Computed properties of TaNb2WGe4 (R3m)

TaNb2WGe4 was derived from TaNb2WC4 (R3m; itself made from TaC by substitution) by replacing C by Ge.

Structure relaxed by PBE in the program VASP. Also run on that structure: LAK (VASP). Relaxed separately: the machine-learned potential PET-OMAD-S.

Computing times, on virtual CPUs of a shared server
Method | k-points | One run
PBE (VASP) | 12×12×12 | 3.4 min on 12 CPUs
LAK (VASP) | 12×12×12 | 5.4 min on 16 CPUs
PET-OMAD-S | n/a | under 1 s on 1 CPU
One run is the wall time to compute the 8-atom cell from scratch, at fixed geometry with those k-points, plus any analysis of its bands, orbitals and charges, which differs between methods.

A machine-learned potential finds that this structure, once disturbed, distorts and gains at least 331 meV per atom. The density of states is a broadened average over interpolated bands, and can be 20% or more from the value at the Fermi level itself.

The crystal is trigonal (R3m). Its primitive cell in POSCAR format:
TaNb2WGe4
1.0
-3.7225 0 0
1.8613 -3.2238 0
1.8613 1.0746 11.9754
Ge Nb Ta W
4 2 1 1
Direct
0.2462 0.1231 0.3693
0.748 0.874 0.6219
0.2513 0.6256 0.8769
0.7543 0.3772 0.1315
0.9975 0.9988 0.9963
0.5041 0.2521 0.7562
0.9929 0.4965 0.4894
0.5057 0.7528 0.2585

Property | Method and value
Formation energy (eV/atom) | PBE gives 0.188, PET-OMAD-S gives 0.108
Volume per atom (Å³) | PBE gives 17.96, PET-OMAD-S gives 17.34
Bulk modulus (GPa) | PET-OMAD-S gives 145
Density of states at E_F (states/eV per atom) | PBE gives 0.57, LAK gives 0.48

It has no band gap in PBE, and the states at the Fermi level are mainly Nb d and W d.

At 0 K, PET-OMAD-S finds it unstable, with imaginary vibration in a supercell of 32 atoms (down to 123i cm⁻¹). In PBE it is unstable against its elements.